Relaxed structures: SrAuBi

In SrAuBi, a fraction x of the Au atoms was replaced by Ag. Every composition used one cell of 12 atoms with 4 of these sites, and the atoms and the lattice relaxed.

SrAuBi (Cmc21), relaxed in r2SCAN:
{"group": "Cmc2_1", "cell": {"a": 4.851, "b": 8.396, "c": 8.813}, "sites": [["Au", "4a", 0, 0.1668, 0.7704], ["Bi", "4a", 0, 0.1666, 0.245], ["Sr", "4a", 0, 0.5, 0.5024]]}

SrAuBi (Cmc21), relaxed in PBEsol:
{"group": "Cmc2_1", "cell": {"a": 4.819, "b": 8.347, "c": 8.483}, "sites": [["Au", "4a", 0, 0.3334, 0.2155], ["Bi", "4a", 0, 0.3333, 0.7665], ["Sr", "4a", 0, 0.0001, 0.0002]]}

Sr4AgAu3Bi4 (Cm), relaxed in PBEsol:
{"group": "Cm", "cell": {"a": 18.798, "b": 4.834, "c": 8.364, "beta": 116.39}, "sites": [["Ag", "2a", 0.094, 0, 0.7657], ["Au", "2a", 0.1165, 0.5, 0.2802], ["Au", "2a", 0.3559, 0.5, 0.192], ["Au", "2a", 0.3612, 0, 0.6908], ["Bi", "2a", 0.1328, 0, 0.4719], ["Bi", "2a", 0.1349, 0.5, 0.9634], ["Bi", "2a", 0.3778, 0, 0.0424], ["Bi", "2a", 0.3914, 0.5, 0.5592], ["Sr", "2a", 0.0013, 0, 0.017], ["Sr", "2a", 0.249, 0, 0.2526], ["Sr", "2a", 0.2514, 0.5, 0.7473], ["Sr", "2a", 0.4981, 0, 0.4819]]}

Sr2AgAuBi2 (Cm), relaxed in PBEsol:
{"group": "Cm", "cell": {"a": 18.655, "b": 4.848, "c": 8.386, "beta": 116.34}, "sites": [["Ag", "2a", 0.1508, 0, 0.8255], ["Ag", "2a", 0.4099, 0, 0.7412], ["Au", "2a", 0.1355, 0.5, 0.2975], ["Au", "2a", 0.3809, 0.5, 0.214], ["Bi", "2a", 0.1076, 0.5, 0.9356], ["Bi", "2a", 0.1216, 0, 0.4615], ["Bi", "2a", 0.359, 0, 0.0208], ["Bi", "2a", 0.3703, 0.5, 0.5396], ["Sr", "2a", 0.0025, 0, 0.0209], ["Sr", "2a", 0.2503, 0.5, 0.7389], ["Sr", "2a", 0.2504, 0, 0.2618], ["Sr", "2a", 0.4969, 0, 0.4782]]}

Sr4Ag3AuBi4 (Cm), relaxed in PBEsol:
{"group": "Cm", "cell": {"a": 18.611, "b": 4.864, "c": 8.412, "beta": 116.79}, "sites": [["Ag", "2a", 0.0975, 0.5, 0.2628], ["Ag", "2a", 0.1142, 0, 0.7833], ["Ag", "2a", 0.3428, 0.5, 0.1698], ["Au", "2a", 0.3667, 0, 0.7034], ["Bi", "2a", 0.1288, 0, 0.4627], ["Bi", "2a", 0.1427, 0.5, 0.9771], ["Bi", "2a", 0.3838, 0.5, 0.5442], ["Bi", "2a", 0.3887, 0, 0.0607], ["Sr", "2a", 0.0014, 0.5, 0.5092], ["Sr", "2a", 0.2488, 0, 0.2652], ["Sr", "2a", 0.2513, 0.5, 0.7351], ["Sr", "2a", 0.4976, 0.5, 0.9909]]}

SrAgBi (Cmc21), relaxed in r2SCAN:
{"group": "Cmc2_1", "cell": {"a": 4.903, "b": 8.486, "c": 8.71}, "sites": [["Ag", "4a", 0, 0.3332, 0.2665], ["Bi", "4a", 0, 0.3334, 0.7468], ["Sr", "4a", 0, 0.0001, 0.0044]]}

SrAgBi (Cmc21), relaxed in PBEsol:
{"group": "Cmc2_1", "cell": {"a": 4.886, "b": 8.456, "c": 8.196}, "sites": [["Ag", "4a", 0, 0.3332, 0.2935], ["Bi", "4a", 0, 0.3334, 0.724], ["Sr", "4a", 0, 0.0002, 0.0003]]}
